Relaxed structures: YWC2

Films of YWC2 with (110) faces were cut to different thicknesses. Each has the bulk's composition, and bare surfaces. The in-plane lattice was held at the bulk's, and all atoms relaxed.

YWC2 (Pnma), relaxed in r2SCAN+D3(BJ)-ATM:
{"group": "Pnma", "cell": {"a": 5.709, "b": 3.37, "c": 10.753}, "sites": [["C", "4c", 0.159, 0.25, 0.2472], ["C", "4c", 0.2212, 0.25, 0.5173], ["W", "4c", 0.0972, 0.75, 0.6112], ["Y", "4c", 0.0867, 0.25, 0.8628]]}

The (110) surface of YWC2 (Pnma), 4.3 Å film, relaxed in r2SCAN:
24
Lattice="6.6441 0 0 0 10.7729 0 0 0 17.1727" pbc="T T F"
C 4.614 8.808 6.498
Y 4.219 3.329 6.966
W 0.745 3.847 7.291
C 2.44 4.877 7.332
Y 6.576 9.605 7.287
C 3.661 0.962 7.404
C 6.03 5.161 7.474
W 3.476 9.733 7.637
C 1.947 8.282 7.682
Y 4.194 6.779 7.8
C 6.402 2.2 7.9
W 1.013 6.613 8.238
W 4.883 1.226 8.935
C 6.138 7.587 9.273
Y 1.702 1.392 9.373
C 3.949 2.895 9.491
W 2.42 4.346 9.535
C 6.51 10.547 9.699
C 2.235 6.348 9.769
C 3.456 10.264 9.841
Y 5.964 4.218 9.886
W 5.151 9.233 9.882
Y 1.677 8.716 10.207
C 1.282 3.422 10.675

The (110) surface of YWC2 (Pnma), 4.3 Å film, relaxed in PBEsol:
24
Lattice="6.5923 0 0 0 10.6938 0 0 0 17.1727" pbc="T T F"
C 4.584 8.728 6.514
Y 4.19 3.311 6.992
W 0.76 3.809 7.282
C 2.436 4.871 7.343
Y 6.528 9.515 7.32
C 3.618 0.969 7.411
C 5.988 5.124 7.467
C 1.94 8.218 7.681
W 3.444 9.667 7.656
Y 4.162 6.729 7.834
C 6.348 2.192 7.919
W 0.999 6.546 8.221
W 4.851 1.199 8.952
Y 1.688 1.382 9.339
C 6.094 7.539 9.254
C 3.91 2.872 9.492
W 2.406 4.32 9.517
C 6.454 10.471 9.705
C 2.232 6.316 9.761
C 3.413 10.218 9.83
Y 5.915 4.169 9.852
W 5.09 9.155 9.891
Y 1.66 8.658 10.181
C 1.266 3.381 10.658

The (110) surface of YWC2 (Pnma), 5.8 Å film, relaxed in r2SCAN:
32
Lattice="6.6441 0 0 0 10.7729 0 0 0 18.6148" pbc="T T F"
C 3.847 0.763 6.848
C 4.504 8.498 6.828
Y 4.272 3.808 6.965
W 0.707 4.286 7.3
Y 6.576 9.231 7.338
C 6.347 2.632 7.512
W 3.324 9.718 7.525
C 6.027 5.55 7.764
C 2.449 5.087 7.854
C 1.96 8.188 8.133
Y 1.705 1.45 8.292
W 4.962 1.213 8.383
Y 4.11 6.869 8.541
W 0.883 6.666 8.891
C 6.589 0.123 9.116
C 3.924 2.806 9.094
C 6.151 7.967 9.521
C 3.487 10.649 9.498
W 2.549 4.107 9.724
Y 5.966 3.904 10.074
W 5.114 9.559 10.232
Y 1.727 9.323 10.323
C 1.472 2.585 10.482
C 0.983 5.686 10.761
C 4.049 5.223 10.85
W 0.108 1.055 11.09
C 3.729 8.141 11.102
Y 3.5 1.542 11.276
W 2.724 6.487 11.315
Y 5.804 6.965 11.65
C 5.572 2.275 11.786
C 6.229 10.01 11.766

The (110) surface of YWC2 (Pnma), 5.8 Å film, relaxed in PBEsol:
32
Lattice="6.5923 0 0 0 10.6938 0 0 0 18.6148" pbc="T T F"
C 4.49 8.422 6.846
C 3.781 0.775 6.858
Y 4.216 3.786 7.011
W 0.718 4.241 7.297
Y 6.535 9.16 7.368
C 6.283 2.602 7.54
W 3.304 9.65 7.55
C 5.976 5.493 7.779
C 2.432 5.11 7.873
C 1.96 8.133 8.12
Y 1.704 1.447 8.309
W 4.93 1.203 8.399
Y 4.094 6.823 8.574
W 0.904 6.583 8.883
C 6.552 0.111 9.121
C 3.875 2.78 9.111
C 6.122 7.914 9.504
C 3.445 10.583 9.493
W 2.501 4.11 9.732
Y 5.904 3.871 10.041
W 5.067 9.49 10.216
Y 1.701 9.247 10.306
C 1.444 2.561 10.494
C 0.973 5.583 10.742
C 4.022 5.201 10.835
W 0.101 1.044 11.065
C 3.714 8.091 11.075
Y 3.462 1.534 11.247
W 2.687 6.453 11.318
Y 5.782 6.907 11.604
C 5.507 2.271 11.769
C 6.216 9.918 11.757

The (110) surface of YWC2 (Pnma), 7.2 Å film, relaxed in r2SCAN:
40
Lattice="6.6441 0 0 0 10.7729 0 0 0 20.0569" pbc="T T F"
C 3.713 0.753 6.814
Y 4.187 3.762 6.885
C 4.522 8.478 6.875
W 0.665 4.213 7.165
C 6.314 2.535 7.422
Y 6.55 9.244 7.42
W 3.224 9.635 7.435
C 5.993 5.476 7.73
C 2.382 5.051 7.849
C 1.925 8.089 8.04
W 4.854 1.193 8.316
Y 1.635 1.436 8.369
Y 4.105 6.849 8.615
W 0.805 6.569 8.828
C 3.824 2.684 9.052
C 3.57 10.455 9.328
C 6.555 0.111 9.381
C 6.177 7.946 9.56
W 2.533 4.193 9.726
Y 5.9 3.841 9.79
Y 1.712 9.228 10.267
W 5.078 9.58 10.331
C 1.434 2.559 10.497
C 4.042 5.069 10.729
C 1.057 5.497 10.676
C 3.788 8.071 11.005
W 0.163 1.183 11.229
Y 3.507 1.463 11.442
W 2.758 6.579 11.741
Y 5.976 6.823 11.688
C 5.687 2.702 12.017
C 5.23 10.438 12.208
C 1.619 0.09 12.327
Y 1.061 3.857 12.637
W 4.388 4.248 12.622
C 1.298 7.921 12.635
W 0.302 9.6 12.892
C 3.09 3.092 13.182
C 3.899 6.139 13.243
Y 3.425 9.149 13.172

The (110) surface of YWC2 (Pnma), 7.2 Å film, relaxed in PBEsol:
40
Lattice="6.5923 0 0 0 10.6938 0 0 0 20.0569" pbc="T T F"
C 3.687 0.774 6.839
Y 4.148 3.699 6.94
C 4.5 8.408 6.907
W 0.691 4.167 7.19
Y 6.512 9.178 7.438
C 6.266 2.503 7.472
W 3.213 9.59 7.476
C 5.957 5.431 7.734
C 2.384 5.05 7.87
C 1.924 8.036 8.04
W 4.861 1.165 8.365
Y 1.643 1.423 8.406
Y 4.086 6.792 8.646
W 0.822 6.505 8.829
C 3.8 2.661 9.092
C 6.517 0.091 9.375
C 3.503 10.421 9.364
C 6.144 7.893 9.548
W 2.523 4.16 9.74
Y 5.863 3.815 9.794
Y 1.69 9.162 10.263
W 5.03 9.507 10.317
C 1.408 2.546 10.509
C 4.049 5.074 10.693
C 1.035 5.437 10.682
C 3.752 8.008 10.965
W 0.138 1.158 11.228
Y 3.466 1.445 11.411
W 2.691 6.512 11.692
Y 5.909 6.77 11.651
C 5.629 2.689 12.017
C 5.169 10.397 12.187
C 1.595 0.084 12.323
Y 1.041 3.831 12.619
W 4.34 4.243 12.581
C 1.286 7.85 12.584
W 0.269 9.514 12.867
C 3.053 3.061 13.15
Y 3.404 9.046 13.117
C 3.865 6.121 13.218

The (110) surface of YWC2 (Pnma), 7.2 Å film, relaxed in r2SCAN+D3(BJ)-ATM:
40
Lattice="6.6307 0 0 0 10.7538 0 0 0 20.0569" pbc="T T F"
C 3.712 0.747 6.812
Y 4.18 3.763 6.889
C 4.513 8.456 6.878
W 0.669 4.207 7.168
C 6.303 2.529 7.424
Y 6.538 9.227 7.42
W 3.219 9.617 7.439
C 5.981 5.467 7.732
C 2.381 5.05 7.853
C 1.921 8.074 8.044
W 4.851 1.189 8.317
Y 1.636 1.433 8.372
Y 4.098 6.836 8.625
W 0.806 6.555 8.831
C 3.818 2.68 9.052
C 3.558 10.441 9.331
C 6.544 0.109 9.378
C 6.165 7.933 9.562
W 2.529 4.186 9.728
Y 5.89 3.834 9.79
Y 1.706 9.211 10.267
W 5.067 9.563 10.329
C 1.431 2.556 10.495
C 4.038 5.064 10.726
C 1.053 5.486 10.679
C 3.778 8.057 11.005
W 0.159 1.178 11.226
Y 3.498 1.459 11.432
W 2.746 6.566 11.74
Y 5.961 6.81 11.685
C 5.675 2.697 12.013
C 5.216 10.427 12.204
C 1.615 0.09 12.325
Y 1.058 3.85 12.637
W 4.377 4.24 12.618
C 1.293 7.906 12.633
W 0.296 9.584 12.889
C 3.083 3.079 13.179
C 3.885 6.124 13.245
Y 3.416 9.139 13.168
